Relaxed structures: In6P4AsSb

Hydrostatic pressure was applied to In6P4AsSb. The atoms and the lattice relaxed at each pressure.

In6P4AsSb (P3m1), relaxed in mBEEF (VASP):
{"group": "P3m1", "cell": {"a": 4.263, "c": 21.082}, "sites": [["As", "1a", 0, 0, 0.6338], ["In", "1a", 0, 0, 0.1591], ["In", "1a", 0, 0, 0.5091], ["In", "1a", 0, 0, 0.8379], ["In", "1c", "2/3", "1/3", 0.3197], ["In", "1c", "2/3", "1/3", 0.6773], ["In", "1c", "2/3", "1/3", 0.9985], ["P", "1a", 0, 0, 0.2814], ["P", "1a", 0, 0, 0.9599], ["P", "1c", "2/3", "1/3", 0.1206], ["P", "1c", "2/3", "1/3", 0.7991], ["Sb", "1c", "2/3", "1/3", 0.4537]]}

In6P4AsSb (P3m1), at 1.5 GPa, relaxed in r2SCAN (VASP):
{"group": "P3m1", "cell": {"a": 4.228, "c": 20.958}, "sites": [["As", "1a", 0, 0, 0.6342], ["In", "1a", 0, 0, 0.1588], ["In", "1a", 0, 0, 0.5099], ["In", "1a", 0, 0, 0.8382], ["In", "1c", "2/3", "1/3", 0.3189], ["In", "1c", "2/3", "1/3", 0.678], ["In", "1c", "2/3", "1/3", 0.9985], ["P", "1a", 0, 0, 0.2808], ["P", "1a", 0, 0, 0.9599], ["P", "1c", "2/3", "1/3", 0.1203], ["P", "1c", "2/3", "1/3", 0.7996], ["Sb", "1c", "2/3", "1/3", 0.4529]]}

In6P4AsSb (P3m1), at 1.5 GPa, relaxed in PBEsol (GPAW):
{"group": "P3m1", "cell": {"a": 4.201, "c": 20.796}, "sites": [["As", "1a", 0, 0, 0.6344], ["In", "1a", 0, 0, 0.1581], ["In", "1a", 0, 0, 0.5101], ["In", "1a", 0, 0, 0.8385], ["In", "1c", "2/3", "1/3", 0.3181], ["In", "1c", "2/3", "1/3", 0.6787], ["In", "1c", "2/3", "1/3", 0.9983], ["P", "1a", 0, 0, 0.2805], ["P", "1a", 0, 0, 0.9604], ["P", "1c", "2/3", "1/3", 0.1204], ["P", "1c", "2/3", "1/3", 0.8002], ["Sb", "1c", "2/3", "1/3", 0.4522]]}

In6P4AsSb (P3m1), at 1.5 GPa, relaxed in mBEEF (VASP):
{"group": "P3m1", "cell": {"a": 4.227, "c": 20.933}, "sites": [["As", "1a", 0, 0, 0.6338], ["In", "1a", 0, 0, 0.1592], ["In", "1a", 0, 0, 0.5094], ["In", "1a", 0, 0, 0.8378], ["In", "1c", "2/3", "1/3", 0.3196], ["In", "1c", "2/3", "1/3", 0.6773], ["In", "1c", "2/3", "1/3", 0.9985], ["P", "1a", 0, 0, 0.2814], ["P", "1a", 0, 0, 0.9599], ["P", "1c", "2/3", "1/3", 0.1206], ["P", "1c", "2/3", "1/3", 0.7991], ["Sb", "1c", "2/3", "1/3", 0.4534]]}

In6P4AsSb (P3m1), at 3 GPa, relaxed in r2SCAN (VASP):
{"group": "P3m1", "cell": {"a": 4.197, "c": 20.823}, "sites": [["As", "1a", 0, 0, 0.6342], ["In", "1a", 0, 0, 0.1588], ["In", "1a", 0, 0, 0.5101], ["In", "1a", 0, 0, 0.8383], ["In", "1c", "2/3", "1/3", 0.3188], ["In", "1c", "2/3", "1/3", 0.6781], ["In", "1c", "2/3", "1/3", 0.9985], ["P", "1a", 0, 0, 0.2807], ["P", "1a", 0, 0, 0.96], ["P", "1c", "2/3", "1/3", 0.1203], ["P", "1c", "2/3", "1/3", 0.7996], ["Sb", "1c", "2/3", "1/3", 0.4526]]}

In6P4AsSb (P3m1), at 3 GPa, relaxed in PBEsol (GPAW):
{"group": "P3m1", "cell": {"a": 4.17, "c": 20.661}, "sites": [["As", "1a", 0, 0, 0.6344], ["In", "1a", 0, 0, 0.1581], ["In", "1a", 0, 0, 0.5102], ["In", "1a", 0, 0, 0.8386], ["In", "1c", "2/3", "1/3", 0.318], ["In", "1c", "2/3", "1/3", 0.6788], ["In", "1c", "2/3", "1/3", 0.9983], ["P", "1a", 0, 0, 0.2805], ["P", "1a", 0, 0, 0.9605], ["P", "1c", "2/3", "1/3", 0.1204], ["P", "1c", "2/3", "1/3", 0.8003], ["Sb", "1c", "2/3", "1/3", 0.4519]]}

In6P4AsSb (P3m1), at 3 GPa, relaxed in mBEEF (VASP):
{"group": "P3m1", "cell": {"a": 4.195, "c": 20.826}, "sites": [["As", "1a", 0, 0, 0.6339], ["In", "1a", 0, 0, 0.1589], ["In", "1a", 0, 0, 0.5099], ["In", "1a", 0, 0, 0.8382], ["In", "1c", "2/3", "1/3", 0.3199], ["In", "1c", "2/3", "1/3", 0.6775], ["In", "1c", "2/3", "1/3", 0.9981], ["P", "1a", 0, 0, 0.2812], ["P", "1a", 0, 0, 0.9598], ["P", "1c", "2/3", "1/3", 0.1201], ["P", "1c", "2/3", "1/3", 0.7992], ["Sb", "1c", "2/3", "1/3", 0.4533]]}

In6P4AsSb (P3m1), at 6 GPa, relaxed in r2SCAN (VASP):
{"group": "P3m1", "cell": {"a": 4.143, "c": 20.568}, "sites": [["As", "1a", 0, 0, 0.6342], ["In", "1a", 0, 0, 0.1588], ["In", "1a", 0, 0, 0.5101], ["In", "1a", 0, 0, 0.8383], ["In", "1c", "2/3", "1/3", 0.3189], ["In", "1c", "2/3", "1/3", 0.6782], ["In", "1c", "2/3", "1/3", 0.9985], ["P", "1a", 0, 0, 0.2807], ["P", "1a", 0, 0, 0.9601], ["P", "1c", "2/3", "1/3", 0.1204], ["P", "1c", "2/3", "1/3", 0.7998], ["Sb", "1c", "2/3", "1/3", 0.4521]]}

In6P4AsSb (P3m1), at 6 GPa, relaxed in PBEsol (GPAW):
{"group": "P3m1", "cell": {"a": 4.116, "c": 20.428}, "sites": [["As", "1a", 0, 0, 0.6344], ["In", "1a", 0, 0, 0.1581], ["In", "1a", 0, 0, 0.5104], ["In", "1a", 0, 0, 0.8387], ["In", "1c", "2/3", "1/3", 0.3179], ["In", "1c", "2/3", "1/3", 0.679], ["In", "1c", "2/3", "1/3", 0.9984], ["P", "1a", 0, 0, 0.2804], ["P", "1a", 0, 0, 0.9605], ["P", "1c", "2/3", "1/3", 0.1204], ["P", "1c", "2/3", "1/3", 0.8004], ["Sb", "1c", "2/3", "1/3", 0.4513]]}

In6P4AsSb (P3m1), at 6 GPa, relaxed in mBEEF (VASP):
{"group": "P3m1", "cell": {"a": 4.14, "c": 20.572}, "sites": [["As", "1a", 0, 0, 0.6339], ["In", "1a", 0, 0, 0.1589], ["In", "1a", 0, 0, 0.5099], ["In", "1a", 0, 0, 0.8383], ["In", "1c", "2/3", "1/3", 0.3203], ["In", "1c", "2/3", "1/3", 0.6776], ["In", "1c", "2/3", "1/3", 0.998], ["P", "1a", 0, 0, 0.2812], ["P", "1a", 0, 0, 0.9597], ["P", "1c", "2/3", "1/3", 0.12], ["P", "1c", "2/3", "1/3", 0.7993], ["Sb", "1c", "2/3", "1/3", 0.4531]]}
